Relaxed structures: TeS3

In TeS3, one Te atom in 8 was replaced by P, Se or I. All runs used one cell of 32 atoms, in which the atoms and the lattice relaxed.

TeS3 (Im-3m), relaxed in LDA (CP2K):
{"group": "Im-3m", "cell": {"a": 5.426}, "sites": [["S", "6b", 0, 0, 0.5], ["Te", "2a", 0, 0, 0]]}

P substituting for Te in TeS3 (Im-3m), 1 in 8, relaxed in PBE (GPAW):
{"group": "Im-3m", "cell": {"a": 10.958}, "sites": [["P", "2a", 0, 0, 0], ["S", "12d", 0, 0.25, 0.5], ["S", "12e", 0, 0, 0.2282], ["S", "24h", 0, 0.2332, 0.2332], ["Te", "6b", 0, 0, 0.5], ["Te", "8c", 0.25, 0.25, 0.25]]}

P substituting for Te in TeS3 (Im-3m), 1 in 8, relaxed in LDA (CP2K):
{"group": "Im-3m", "cell": {"a": 10.766}, "sites": [["P", "2a", 0, 0, 0], ["S", "12d", 0, 0.25, 0.5], ["S", "12e", 0, 0, 0.2297], ["S", "24h", 0, 0.2384, 0.2384], ["Te", "6b", 0, 0, 0.5], ["Te", "8c", 0.25, 0.25, 0.25]]}

Se substituting for Te in TeS3 (Im-3m), 1 in 8, relaxed in PBE (GPAW):
{"group": "Im-3m", "cell": {"a": 10.98}, "sites": [["S", "12d", 0, 0.25, 0.5], ["S", "12e", 0, 0, 0.2406], ["S", "24h", 0, 0.2384, 0.2384], ["Se", "2a", 0, 0, 0], ["Te", "6b", 0, 0, 0.5], ["Te", "8c", 0.25, 0.25, 0.25]]}

Se substituting for Te in TeS3 (Im-3m), 1 in 8, relaxed in LDA (CP2K):
{"group": "Im-3m", "cell": {"a": 10.802}, "sites": [["S", "12d", 0, 0.25, 0.5], ["S", "12e", 0, 0, 0.241], ["S", "24h", 0, 0.2413, 0.2413], ["Se", "2a", 0, 0, 0], ["Te", "6b", 0, 0, 0.5], ["Te", "8c", 0.25, 0.25, 0.25]]}

I substituting for Te in TeS3 (Im-3m), 1 in 8, relaxed in PBE (GPAW):
{"group": "Im-3m", "cell": {"a": 11.083}, "sites": [["I", "2a", 0, 0, 0], ["S", "12d", 0, 0.25, 0.5], ["S", "12e", 0, 0, 0.2675], ["S", "24h", 0, 0.2599, 0.2599], ["Te", "6b", 0, 0, 0.5], ["Te", "8c", 0.25, 0.25, 0.25]]}

I substituting for Te in TeS3 (Im-3m), 1 in 8, relaxed in LDA (CP2K):
{"group": "Im-3m", "cell": {"a": 10.883}, "sites": [["I", "2a", 0, 0, 0], ["S", "12d", 0, 0.25, 0.5], ["S", "12e", 0, 0, 0.2592], ["S", "24h", 0, 0.2513, 0.2513], ["Te", "6b", 0, 0, 0.5], ["Te", "8c", 0.25, 0.25, 0.25]]}
